Orthorhombic LiCuMnO2 from first principles

The starting structure is that of LiCu2O2 (Pnma), with the Cu on one of its sites replaced by Mn.

Method
VASP relaxed the atoms and the lattice in PBE+U, with PBE PAW potentials (Li_sv, O, Mn_pv, Cu), a 520 eV cutoff, Gaussian smearing of 0.05 eV, U = 3.9 eV on Mn d and 4×8×2 k-points along the computed cell's own vectors. r2SCAN was run once at that geometry, with no U, from the same starting spins. The spins are collinear and spin–orbit coupling is left out, so no moment has an orbital part. An atom's moment is the part within a sphere round it, so the atoms' moments needn't add up to the cell's. In a test, such moments on V to Ni lay typically 0.2 to 0.4 μB from measured ordered moments. In a test, a search of spin orders like the one below ended with antiparallel spins for three in four known antiferromagnets, and with parallel ones for seven in eight ferromagnets.

Computing times, on virtual CPUs of a shared Intel Xeon server
Method | k-points | Work | Runs | Total CPU time
PBE+U (VASP) | 4×8×2 | 1 cell of 20 atoms, relaxed | 5 | 3 h
r2SCAN (VASP) | 4×8×2 | 1 cell of 20 atoms, fixed geometry | 1 | 68 min
A total includes any relaxation, mostly from another method's geometry, and further runs for band edges, spin states, other properties or references, whose cells and meshes can differ.

A machine-learned potential finds that the relaxed structure, once disturbed, distorts and gains about 226 meV per atom or more. In a metal, r2SCAN tends to overstate moments. The PBE+U formation energy is against the pure elements, each relaxed by the same method but with no U on Mn. It includes the fitted corrections of Wang et al. (2021) that the Materials Project uses: −0.687 eV for each O and −1.668 eV for each Mn. In a test on known compounds, such values lay typically 0.05 eV per atom from measured enthalpies, and over 0.18 in one case of ten. It doesn't show whether the crystal is stable against other compounds.

Results
Property | Method and value
Net spin moment of the 20-atom cell | PBE+U gives 20.00 μB, r2SCAN gives 19.72 μB
Formation energy | PBE+U gives −1.299 eV/atom
Volume | PBE+U gives 11.26 Å³ per atom

In PBE+U the state given has parallel spins, and no gap or one of under 0.1 eV. Its spins started with sizes of 5 μB on Mn and 1 μB on Cu. The crystal was first relaxed from a start with parallel spins, and two other patterns of signs were then tried at that geometry. The first state is the one given. The nearest other had parallel spins, with a net moment of 16.87 μB for this cell, and lay 14 meV per atom of Cu or Mn above it. An order that wasn't tried may lie lower. The relaxation kept the symmetry of the atoms and their starting spins. Any distortions of under 0.02 Å were then averaged out.

Structure
The crystal is orthorhombic (Pnma). Its 20-atom cell in fractional coordinates:
a, b, c = 5.989, 3.026, 12.426 Å; α, β, γ = 90°, 90°, 90°
Li 0.8661 0.75 0.4367
Li 0.1339 0.25 0.5633
Li 0.3661 0.75 0.0633
Li 0.6339 0.25 0.9367
O 0.3793 0.75 0.5975
O 0.1207 0.25 0.0975
O 0.8793 0.75 0.9025
O 0.629 0.25 0.0938
O 0.371 0.75 0.9062
O 0.129 0.25 0.4062
O 0.6207 0.25 0.4025
O 0.871 0.75 0.5938
Mn 0.6229 0.25 0.2479
Mn 0.3771 0.75 0.7521
Mn 0.1229 0.25 0.2521
Mn 0.8771 0.75 0.7479
Cu 0.6243 0.25 0.5931
Cu 0.1243 0.25 0.9069
Cu 0.8757 0.75 0.0931
Cu 0.3757 0.75 0.4069

Spin moments in μB, in the same order of atoms:
PBE+U: 0.00 0.00 0.00 0.00 0.11 0.11 0.11 0.11 0.11 0.11 0.11 0.11 4.22 4.22 4.22 4.22 0.37 0.37 0.37 0.37
r2SCAN: 0.00 0.00 0.00 0.00 0.16 0.16 0.16 0.16 0.16 0.16 0.16 0.16 3.98 3.98 3.98 3.98 0.45 0.45 0.45 0.45